BaCaAg2Sn2 (Imm2)

BaCaAg2Sn2 was built from BaAgSn (Imm2) by replacing 50% of the Ba by Ca in an ordered pattern.

We optimised the atoms and lattice with plane-wave r2SCAN in our DFT code, keeping the symmetry. For comparison we relaxed it with the hybrid HSE06 (our DFT code), PBEsol (our DFT code) and the machine-learned potential MACE-MPA-0.

Computing times, on virtual CPUs of a shared AMD EPYC server
Method | k-points | One run
r2SCAN (our DFT code) | 8×8×8 | 2.6 min on 1 CPU
PBEsol (our DFT code) | 8×8×8 | 2.4 min on 1 CPU
r2SCAN+SOC (our DFT code) | 8×8×8 | 3.2 min on 2 CPUs
mBEEF (VASP) | 8×8×8 | not given
HSE06 (our DFT code) | 7×7×7 | 1.8 min on 8 CPUs
MACE-MPA-0 | n/a | under 1 s on 1 CPU
One run is the wall time to compute the 6-atom cell from scratch, at fixed geometry with those k-points, plus any analysis of its bands, orbitals and charges, which differs between methods.

HSE06 tends to make a metal's bands too wide and its moments too large, so a GGA is often nearer to measurement. The density of states is a broadened average over interpolated bands, and can be 20% or more from the value at the Fermi level itself.

Property | r2SCAN | HSE06 | PBEsol | MACE-MPA-0
Formation energy (eV/atom) | −0.561 | −0.544 | −0.547 | −0.520
Volume per atom (Å³) | 27.59 | 27.81 | 26.38 | 28.19
Bulk modulus (GPa) | n/a | 44 | 49 | 36
Density of states at E_F (states/eV per atom) | 0.27 | 0.22 | 0.37 | n/a
Shear modulus (GPa) | n/a | 26 | 25 | 20
Debye temperature from elasticity (K) | n/a | 221 | 216 | 196
Highest phonon at Γ (cm⁻¹) | 160 | 159 | 161 | 128

It has no band gap in r2SCAN. It has none in HSE06 either.

At 0 K, r2SCAN finds no imaginary vibration at the zone centre.

The crystal is orthorhombic (Imm2). Its primitive cell in fractional coordinates:
a, b, c = 6.306, 6.306, 6.306 Å; α, β, γ = 134.07°, 101.9°, 95.64°
Ag 0.8542 0.6274 0.2268
Ag 0.4005 0.6274 0.7732
Sn 0.604 0.2988 0.3052
Sn 0.9937 0.2988 0.6948
Ca 0.9865 0.9865 0
Ba 0.4246 0.9246 0.5